Relaxed structures: MoSSe

In MoSSe, one S atom in 8 was replaced by N or Cl. All runs used one cell of 24 atoms, in which the atoms and the lattice relaxed.

N substituting for S in MoSSe (P-3m1), 1 in 8, relaxed in PBE+D3(BJ) (VASP):
{"group": "P3m1", "cell": {"a": 6.401, "c": 12.372}, "sites": [["Mo", "1a", 0, 0, 0.2403], ["Mo", "1c", "2/3", "1/3", 0.7661], ["Mo", "3d", 0.1582, 0.3164, 0.7647], ["Mo", "3d", 0.5001, 0.0001, 0.2395], ["N", "1a", 0, 0, 0.8417], ["S", "1c", "2/3", "1/3", 0.1156], ["S", "3d", 0.0023, 0.5012, 0.8878], ["S", "3d", 0.1661, 0.3323, 0.1159], ["Se", "1a", 0, 0, 0.6144], ["Se", "1c", "2/3", "1/3", 0.3785], ["Se", "3d", 0.0013, 0.5007, 0.6282], ["Se", "3d", 0.1672, 0.3344, 0.3784]]}

Cl substituting for S in MoSSe (P-3m1), 1 in 8, spin-polarized, relaxed in PBE+D3(BJ) (VASP):
{"group": "P3m1", "cell": {"a": 6.42, "c": 12.419}, "sites": [["Cl", "1a", 0, 0, 0.8902], ["Mo", "1a", 0, 0, 0.2402], ["Mo", "1c", "2/3", "1/3", 0.7586], ["Mo", "3d", 0.1696, 0.3392, 0.7594], ["Mo", "3d", 0.5001, 0.0001, 0.2403], ["S", "1c", "2/3", "1/3", 0.1169], ["S", "3d", 0.1669, 0.3337, 0.117], ["S", "3d", 0.5005, 0.001, 0.8827], ["Se", "1a", 0, 0, 0.6226], ["Se", "1c", "2/3", "1/3", 0.3785], ["Se", "3d", 0.0019, 0.501, 0.6199], ["Se", "3d", 0.1666, 0.3332, 0.3785]]}
